Cubic TiVWMn from first principles

The starting structure is a calculated one from the Alexandria database (agm001294006).

How was it computed?
r2SCAN: meta-GGA DFT (our DFT code), gave the structure
HSE06: hybrid DFT (our DFT code), at the r2SCAN geometry
PBEsol: plane-wave DFT (our DFT code), relaxed for itself
MACE-MPA-0: machine-learned potential, relaxed for itself

Computing times, on virtual CPUs of a shared AMD EPYC server
Method | k-points | One run
r2SCAN (our DFT code) | 10×10×10 | 21 s on 1 CPU
r2SCAN (VASP) | 10×10×10 | not given
PBEsol (our DFT code) | 10×10×10 | 14 s on 1 CPU
r2SCAN (our DFT code, second run) | 10×10×10 | 16 s on 1 CPU
OFR2 (VASP) | 10×10×10 | not given
HSE06 (our DFT code) | 10×10×10 | 33 s on 6 CPUs
MACE-MPA-0 | n/a | under 1 s on 1 CPU
PBEsol+DMFT (w2dynamics) | 10×10×10 | not given
One run is the wall time to compute the 4-atom cell from scratch, at fixed geometry with those k-points, plus any analysis of its bands, orbitals and charges, which differs between methods. DMFT's k-points and times are for primitive cells, which can have fewer atoms, and one run covers its bands and all the iterations of its loop.

The properties listed below are for a state with no moment on Mn. The formation energy's elemental references include antiferromagnetic fcc Mn. HSE06 tends to make a metal's bands too wide and its moments too large, so a GGA is often nearer to measurement. The density of states is a broadened average over interpolated bands, and can be 20% or more from the value at the Fermi level itself.

Where are the atoms?
The crystal is cubic, F-43m (No. 216), with a = 6.034 Å. Its sites are Ti 4a (0, 0, 0); V 4c (1/4, 1/4, 1/4); Mn 4d (1/4, 1/4, 3/4); W 4b (0, 0, 1/2).

What does the calculation predict?
Property | Method and value
Formation energy (eV/atom) | r2SCAN gives −0.003, PBEsol gives −0.128, MACE-MPA-0 gives −0.124
Volume per atom (Å³) | r2SCAN gives 13.73, PBEsol gives 13.46, MACE-MPA-0 gives 14.06
Bulk modulus (GPa) | PBEsol gives 229, MACE-MPA-0 gives 205
Density of states at E_F (states/eV per atom) | r2SCAN gives 1.11, HSE06 gives 0.99, PBEsol gives 1.08
Shear modulus (GPa) | PBEsol gives 73, MACE-MPA-0 gives 63
Debye temperature from elasticity (K) | PBEsol gives 374, MACE-MPA-0 gives 348
Highest phonon at Γ (cm⁻¹) | PBEsol gives 304, MACE-MPA-0 gives 248

It has no band gap in r2SCAN, and the states at the Fermi level are mainly V d and Mn d. It has none in HSE06 either. Dynamical mean-field theory (PBEsol+DMFT in w2dynamics; U = 6 eV and J = 0.76 eV on Mn d; U = 3.7 eV and J = 0.57 eV on Ti d; U = 4.9 eV and J = 0.64 eV on V d) describes the paramagnet at 600 K. Such results depend on U and J. The paramagnet is a Fermi liquid. It has a mass enhancement of 1.3 and no large unscreened d moment.

What is known of its stability?
At 0 K, PBEsol finds no imaginary vibration at the zone centre.